Computed properties of K2WAgF6 (Fm-3m)

K2WAgF6 was built from K2MoAgBr6 (Fm-3m) by replacing Mo by W, then replacing Br by F.

Method
Structure relaxed by PBEsol in the program VASP. Relaxed separately: the machine-learned potential PET-MAD-S 1.6.

Computing times, on virtual CPUs of a shared server
Method | k-points | One run
PBEsol (VASP) | 7×7×7 | 2.4 min on 1 CPU
PET-MAD-S 1.6 | n/a | under 1 s on 1 CPU
One run is the wall time to compute the 10-atom cell from scratch, at fixed geometry with those k-points, plus any analysis of its bands, orbitals and charges, which differs between methods.

A machine-learned potential finds that this structure, once disturbed, distorts and gains at least 37 meV per atom. The density of states is a broadened average over interpolated bands, and can be 20% or more from the value at the Fermi level itself.

Structure
The crystal is cubic, Fm-3m (No. 225), with a = 8.859 Å. Its sites are K 8c (1/4, 1/4, 1/4); F 24e (0, 0, 0.228); W 4a (0, 0, 0); Ag 4b (0, 0, 1/2).

Properties
Method | Formation energy (eV/atom) | Volume per atom (Å³) | Density of states at E_F (states/eV per atom)
PBEsol | −1.921 | 17.38 | 1.72
PET-MAD-S 1.6 | −2.169 | 17.21 | n/a

It has no band gap in PBEsol, and the states at the Fermi level are mainly W d.

Stability
At 0 K, PET-MAD-S 1.6 finds it unstable, with imaginary vibration at the zone centre (down to 115i cm⁻¹).